Relaxed structures: ZnO

Films of ZnO with (110) faces were cut to different thicknesses. Each has the bulk's composition, and bare surfaces. The in-plane lattice was held at the bulk's, and all atoms relaxed.

The (110) surface of ZnO (Fm-3m), 6.1 Å film, relaxed in PBE (VASP):
8
Lattice="3.0678 0 0 0 4.3386 0 0 0 17.6012" pbc="T T F"
O 1.534 0 6.549
Zn 1.534 2.169 6.655
Zn 0 0 7.863
O 0 2.169 7.981
O 1.534 0 9.62
Zn 1.534 2.169 9.738
Zn 0 0 10.947
O 0 2.169 11.052

The (110) surface of ZnO (Fm-3m), 9.2 Å film, relaxed in PBE (VASP):
12
Lattice="3.0678 0 0 0 4.3386 0 0 0 20.6686" pbc="T T F"
O 1.534 0 6.557
Zn 1.534 2.169 6.629
Zn 0 0 7.904
O 0 2.169 7.991
O 1.534 0 9.587
Zn 1.534 2.169 9.634
Zn 0 0 11.035
O 0 2.169 11.082
O 1.534 0 12.678
Zn 1.534 2.169 12.765
Zn 0 0 14.04
O 0 2.169 14.112
